Relaxed structures: Sc3GeTe2

Films of Sc3GeTe2 were cut with (001) or (010) faces. Each has the bulk's composition, and bare surfaces. Indices refer to the conventional cell of the ordered crystal (Fddd). The in-plane lattice was held at the bulk's, and all atoms relaxed.

Sc3GeTe2 (Fddd), relaxed in PBEsol:
{"group": "Fddd", "origin": 2, "cell": {"a": 8.086, "b": 11.399, "c": 24.06}, "sites": [["Ge", "16g", 0.125, 0.125, 0.5415], ["Sc", "16e", 0.0967, 0.375, 0.875], ["Sc", "32h", 0.1105, 0.3619, 0.7133], ["Te", "16g", 0.125, 0.125, 0.0445], ["Te", "16g", 0.125, 0.125, 0.3714]]}

The (001) surface of Sc3GeTe2 (Fddd), 12.0 Å film, relaxed in r2SCAN:
24
Lattice="7.0857 0.0003 0 -2.3414 6.6877 0 0 0 23.2649" pbc="T T F"
Ge 3.543 0 6.441
Te -1.171 3.344 6.419
Sc 1.4 1.588 6.762
Sc 3.344 5.1 6.762
Sc 4.601 1.5 8.448
Sc 0.143 5.188 8.448
Te 0 0 8.614
Te 2.372 3.344 8.749
Te -1.171 3.344 10.488
Ge 3.543 0 10.561
Sc 1.261 1.486 10.828
Sc 3.484 5.202 10.828
Sc 4.804 1.486 12.437
Sc -0.059 5.202 12.437
Ge 0 0 12.704
Te 2.372 3.344 12.777
Te -1.171 3.344 14.516
Te 3.543 0 14.651
Sc 1.058 1.5 14.817
Sc 3.686 5.188 14.817
Sc 4.943 1.588 16.503
Sc -0.199 5.1 16.503
Ge 0 0 16.824
Te 2.372 3.344 16.846

The (001) surface of Sc3GeTe2 (Fddd), 12.0 Å film, relaxed in PBEsol:
24
Lattice="6.9878 0.0002 0 -2.3092 6.5952 0 0 0 23.2649" pbc="T T F"
Ge 3.494 0 6.482
Te -1.155 3.298 6.472
Sc 1.357 1.59 6.831
Sc 3.321 5.005 6.831
Sc 4.541 1.482 8.488
Sc 0.138 5.113 8.488
Te 0 0 8.67
Te 2.339 3.298 8.817
Te -1.155 3.298 10.478
Ge 3.494 0 10.565
Sc 1.234 1.481 10.838
Sc 3.444 5.115 10.838
Sc 4.728 1.481 12.427
Sc -0.05 5.115 12.427
Ge 0 0 12.7
Te 2.339 3.298 12.787
Te -1.155 3.298 14.448
Te 3.494 0 14.594
Sc 1.047 1.482 14.777
Sc 3.632 5.114 14.777
Sc 4.851 1.591 16.434
Sc -0.173 5.005 16.434
Ge 0 0 16.783
Te 2.339 3.298 16.793

The (010) surface of Sc3GeTe2 (Fddd), 8.5 Å film, relaxed in r2SCAN:
36
Lattice="12.8639 -0.0024 0 -2.612 7.7728 0 0 0 18.9983" pbc="T T F"
Te -0.595 1.972 6.399
Te 10.847 5.798 6.399
Te 3.235 3.252 6.453
Te 7.017 4.518 6.453
Ge 8.345 0.624 6.581
Ge 1.907 7.147 6.581
Sc 5.864 1.721 6.71
Sc 9.525 2.996 6.717
Sc 0.727 4.775 6.717
Sc 4.388 6.05 6.71
Sc 2.078 0.556 6.88
Sc 8.174 7.215 6.88
Sc 8.528 0.555 9.412
Sc 1.724 7.216 9.412
Ge 1.92 0.645 9.499
Sc -0.573 1.706 9.499
Te 5.866 1.971 9.499
Te 9.713 3.264 9.499
Te 0.539 4.506 9.499
Te 4.386 5.799 9.499
Sc -2.039 6.067 9.499
Ge 8.332 7.125 9.499
Sc 3.119 3.062 9.586
Sc 7.133 4.708 9.586
Sc 1.992 0.812 12.118
Sc 8.26 6.958 12.118
Sc 5.713 2.17 12.289
Sc 9.401 3.364 12.281
Sc 0.851 4.406 12.281
Sc 4.539 5.601 12.289
Ge 3.224 3.228 12.418
Ge 7.028 4.542 12.418
Te 8.322 0.636 12.545
Te 1.93 7.134 12.545
Te 12.147 1.929 12.599
Te -1.895 5.842 12.599

The (010) surface of Sc3GeTe2 (Fddd), 8.5 Å film, relaxed in PBEsol:
36
Lattice="12.691 -0.0006 0 -2.5758 7.6651 0 0 0 18.9983" pbc="T T F"
Te -0.577 1.95 6.441
Te 10.692 5.714 6.441
Te 3.196 3.203 6.502
Te 6.919 4.461 6.502
Ge 8.231 0.618 6.608
Ge 1.885 7.047 6.608
Sc 5.777 1.722 6.742
Sc 4.338 5.943 6.742
Sc 9.407 2.976 6.75
Sc 0.708 4.688 6.75
Sc 2.037 0.548 6.901
Sc 8.078 7.116 6.901
Sc 8.404 0.552 9.419
Sc 1.711 7.112 9.419
Ge 1.892 0.636 9.499
Sc -0.571 1.7 9.499
Te 5.793 1.947 9.499
Te 9.586 3.221 9.499
Te 0.53 4.443 9.499
Te 4.322 5.718 9.499
Sc -2.005 5.965 9.499
Ge 8.223 7.029 9.499
Sc 3.083 3.029 9.579
Sc 7.032 4.635 9.579
Sc 1.955 0.794 12.097
Sc 8.16 6.871 12.097
Sc 9.295 3.309 12.248
Sc 0.82 4.356 12.248
Sc 5.645 2.116 12.256
Sc 4.471 5.548 12.256
Ge 3.182 3.186 12.39
Ge 6.933 4.478 12.39
Te 8.209 0.623 12.496
Te 1.906 7.042 12.496
Te 11.973 1.902 12.558
Te -1.858 5.762 12.558
